YAlO3 (I4/mcm)

The starting structure is that of LaAlO3 (I4/mcm), with La replaced by Y.

How was it computed?
The geometry is from PBE (VASP, 520 eV cutoff) under symmetry constraints. Single-point runs followed with the hybrid HSE06@PBE (GPAW). Values from the machine-learned potential SevenNet-0 follow a separate relaxation.

Computing times, on virtual CPUs of a shared server
Method | k-points | One run
PBE (VASP) | 6×6×6 | not given
mBJ (VASP) | 6×6×6 | not given
HSE06@PBE (GPAW) | 4×4×4 | 4 min on 4 CPUs
SevenNet-0 | n/a | under 1 s on 1 CPU
One run is the wall time to compute the 10-atom cell from scratch, at fixed geometry with those k-points, plus any analysis of its bands, orbitals and charges, which differs between methods.

A machine-learned potential finds that this structure, once disturbed, distorts and gains at least 51 meV per atom.

What does the calculation predict?
Property | Method and value
Band gap (eV) | PBE gives 3.69, HSE06@PBE gives 5.50
Formation energy (eV/atom) | PBE gives −3.287, SevenNet-0 gives −3.304
Volume per atom (Å³) | PBE gives 10.30, SevenNet-0 gives 10.34
Harmonic-mean electron mass (m_e) | PBE gives 0.654

In PBE the gap is nearly direct; the valence edge is mainly O p; the conduction edge is mainly Y d.

What has been measured?
A sample of this composition has been made, with a cell that fits Pnma (quoted by Hernández-Rodríguez et al., 2017).

What is known of its stability?
At 0 K, PBE finds it unstable, with imaginary vibration at the zone centre (down to 175i cm⁻¹).

Where are the atoms?
The crystal is tetragonal (I4/mcm). Its primitive cell in POSCAR format:
YAlO3
1.0
-2.6243 2.6243 3.7374
2.6243 -2.6243 3.7374
2.6243 2.6243 -3.7374
O Al Y
6 2 2
Direct
0.8103 0.3103 0.1206
0.1897 0.6897 0.8794
0.3103 0.1897 0.5
0.6897 0.8103 0.5
0.75 0.75 0
0.25 0.25 0
0 0 0
0.5 0.5 0
0.75 0.25 0.5
0.25 0.75 0.5